Relaxed structures: Ni2CdO4

In Ni2CdO4, one Cd atom in 4 was replaced by Li, Al or Ga. All runs used one cell of 28 atoms, in which the atoms and the lattice relaxed.

Li substituting for Cd in Ni2CdO4 (I41/a), 1 in 4, spin-polarized, relaxed in PBEsol:
{"group": "P-4", "cell": {"a": 5.982, "c": 8.155}, "sites": [["Cd", "1a", 0, 0, 0], ["Cd", "2g", 0, 0.5, 0.7473], ["Li", "1d", 0.5, 0.5, 0.5], ["Ni", "4h", 0.0011, 0.2549, 0.3774], ["Ni", "4h", 0.2518, 0.5005, 0.1295], ["O", "4h", 0.0201, 0.7086, 0.1488], ["O", "4h", 0.0203, 0.2066, 0.6057], ["O", "4h", 0.2182, 0.4801, 0.3623], ["O", "4h", 0.2891, 0.5209, 0.8969]]}

Al substituting for Cd in Ni2CdO4 (I41/a), 1 in 4, spin-polarized, relaxed in PBEsol:
{"group": "P-4", "cell": {"a": 5.812, "c": 8.615}, "sites": [["Al", "1d", 0.5, 0.5, 0.5], ["Cd", "1a", 0, 0, 0], ["Cd", "2g", 0, 0.5, 0.749], ["Ni", "4h", 0.0047, 0.2542, 0.3833], ["Ni", "4h", 0.253, 0.5001, 0.1306], ["O", "4h", 0.002, 0.7111, 0.1614], ["O", "4h", 0.0147, 0.2115, 0.6015], ["O", "4h", 0.242, 0.4899, 0.3808], ["O", "4h", 0.2877, 0.5017, 0.8966]]}

Ga substituting for Cd in Ni2CdO4 (I41/a), 1 in 4, spin-polarized, relaxed in PBEsol:
{"group": "P-4", "cell": {"a": 5.853, "c": 8.561}, "sites": [["Cd", "1a", 0, 0, 0], ["Cd", "2g", 0, 0.5, 0.7499], ["Ga", "1d", 0.5, 0.5, 0.5], ["Ni", "4h", 0.0045, 0.2523, 0.3822], ["Ni", "4h", 0.2529, 0.5001, 0.1299], ["O", "4h", 0.0036, 0.7107, 0.1593], ["O", "4h", 0.0165, 0.2118, 0.6017], ["O", "4h", 0.2344, 0.4886, 0.3746], ["O", "4h", 0.2888, 0.5035, 0.8964]]}
